Computed properties of Ti4Ta4SeS3 (I4mm)

This crystal was modelled from TiTaSe (P4/nmm) by replacing 75% of the Se by S in an ordered pattern.

r2SCAN+D3(BJ): meta-GGA DFT (our DFT code), gave the structure
rVV10: plane-wave DFT (our DFT code), relaxed for itself
LDA: plane-wave DFT (VASP), at the r2SCAN+D3(BJ) geometry

Computing times, on virtual CPUs of a shared AMD EPYC server
Method | k-points | One run
r2SCAN+D3(BJ) (our DFT code) | 7×7×7 | 1.8 min on 1 CPU
rVV10 (our DFT code) | 7×7×7 | 71 s on 1 CPU
LDA (VASP) | 7×7×7 | not given
r2SCAN+D3(BJ)-ATM (our DFT code) | 7×7×7 | 77 s on 2 CPUs
PBEsol+DMFT (w2dynamics) | 8×8×8 | not given
One run is the wall time to compute the 12-atom cell from scratch, at fixed geometry with those k-points, plus any analysis of its bands, orbitals and charges, which differs between methods. DMFT's k-points and times are for primitive cells, which can have fewer atoms, and one run covers its bands and all the iterations of its loop.

The formation energy's elemental references include the S8 molecule. The density of states is a broadened average over interpolated bands, and can be 20% or more from the value at the Fermi level itself.

Property | r2SCAN+D3(BJ) | rVV10 | LDA
Formation energy (eV/atom) | −1.038 | −0.887 | n/a
Volume per atom (Å³) | 16.97 | 17.91 | n/a
Bulk modulus (GPa) | n/a | 73 | n/a
Density of states within 0.4 eV of E_F (states/eV per atom) | 0.51 | 0.60 | 0.59
Shear modulus (GPa) | n/a | 51 | n/a

It has no band gap in r2SCAN+D3(BJ), and the states at the Fermi level are mainly Ti d and Ta d. Dynamical mean-field theory (PBEsol+DMFT in w2dynamics; U = 3.7 eV and J = 0.57 eV on Ti d; a static U of 3 eV on S p and 3 eV on Se p) describes the paramagnet at 600 K. Such results depend on U and J, and some true Mott insulators stay metals. The paramagnet is a Fermi liquid. It has a mass enhancement of 1.1 and no large unscreened d moment.

At 0 K, r2SCAN+D3(BJ) finds no imaginary vibration at the zone centre. Its r2SCAN+D3(BJ) energy of mixing from TiTaSe and TiTaS in the P4/nmm structure is +4 meV/atom.

The crystal is tetragonal (I4mm). Its primitive cell in extended XYZ format, in Å:
12
Lattice="-3.3004 3.3004 0 -3.3004 -3.3004 0 3.3004 0 9.3472" pbc="T T T"
Ti -4.951 0 2.476
Ti -1.65 0 2.476
Ti 0 1.65 6.809
Ti 0 -1.65 6.807
S 1.65 0 5.997
S -1.65 0 5.997
S -3.3 -1.65 3.326
Se -3.3 1.65 3.535
Ta 1.65 0 8.575
Ta -1.65 0 8.575
Ta -3.3 -1.65 0.747
Ta -3.3 1.65 0.763